Computed properties of B6NP2As3 (P3m1)

B6NP2As3 was built from Al6NP2As3 (P3m1; itself made from AlP by substitution) by replacing Al by B.

How was it computed?
PBEsol: plane-wave DFT (VASP), gave the structure
MACE-MPA-0: machine-learned potential, relaxed for itself

Computing times, on virtual CPUs of a shared server
Method | k-points | One run
PBEsol (VASP) | 12×12×2 | 3 min on 1 CPU
MACE-MPA-0 | n/a | under 1 s on 1 CPU
One run is the wall time to compute the 12-atom cell from scratch, at fixed geometry with those k-points, plus any analysis of its bands, orbitals and charges, which differs between methods.

A machine-learned potential finds that this structure, once disturbed, distorts and gains at least 124 meV per atom. The density of states is a broadened average over interpolated bands, and can be 20% or more from the value at the Fermi level itself. The formation energy's elemental references include orthorhombic P.

What does the calculation predict?
Property | Method and value
Formation energy (eV/atom) | PBEsol gives −0.055, MACE-MPA-0 gives −0.035
Volume per atom (Å³) | PBEsol gives 11.69, MACE-MPA-0 gives 12.09
Density of states within 0.4 eV of E_F (states/eV per atom) | PBEsol gives 0.04

It has no band gap in PBEsol, and the states at the Fermi level are mainly B p and As p.

What is known of its stability?
At 0 K, MACE-MPA-0 finds it unstable, with imaginary vibration at the zone centre (down to 220i cm⁻¹).

Where are the atoms?
The crystal is trigonal (P3m1). Its primitive cell in fractional coordinates:
a, b, c = 3.199, 3.199, 15.83 Å; α, β, γ = 90°, 90°, 120°
N 0.3333 0.6667 0.1253
B 0.3333 0.6667 0.0256
B 0.6667 0.3333 0.1572
B 0.3333 0.6667 0.3224
B 0.6667 0.3333 0.4883
B 0.3333 0.6667 0.667
B 0.6667 0.3333 0.8443
P 0.6667 0.3333 0.281
P 0.3333 0.6667 0.4475
As 0.6667 0.3333 0.62
As 0.3333 0.6667 0.7973
As 0.6667 0.3333 0.9742